RuAl5 (Amm2)

RuAl5 was modelled from CuAl5 (Amm2; itself made from Al by substitution) by replacing Cu by Ru.

Structure relaxed by PBEsol in the program GPAW. Relaxed separately: the machine-learned potential MACE-MPA-0.

Computing times, on virtual CPUs of a shared server
Method | k-points | One run
PBEsol (GPAW) | 13×8×13 | 1.9 min on 8 CPUs
r2SCAN (VASP) | 13×8×13 | not given
MACE-MPA-0 | n/a | 1 s on 1 CPU
One run is the wall time to compute the 6-atom cell from scratch, at fixed geometry with those k-points, plus any analysis of its bands, orbitals and charges, which differs between methods.

A machine-learned potential finds that this structure, once disturbed, distorts and gains at least 31 meV per atom. The density of states is a broadened average over interpolated bands, and can be 20% or more from the value at the Fermi level itself.

The crystal is orthorhombic (Amm2). Its primitive cell in POSCAR format:
RuAl5
1.0
0 -2.97 0
4.3768 0 0
0 1.485 6.9217
Al Ru
5 1
Direct
0.5534 0 0.1069
0.1184 0.5 0.2367
0.2275 0 0.455
0.8875 0 0.7751
0.4335 0.5 0.867
0.7797 0.5 0.5593

Method | Formation energy (eV/atom) | Volume per atom (Å³) | Bulk modulus (GPa) | Density of states at E_F (states/eV per atom)
PBEsol | −0.209 | 15.00 | n/a | 0.38
MACE-MPA-0 | −0.225 | 15.06 | 112 | n/a

It has no band gap in PBEsol, and the states at the Fermi level are mainly Ru d and Al p.

At 0 K, MACE-MPA-0 finds no imaginary vibration in a supercell of 48 atoms.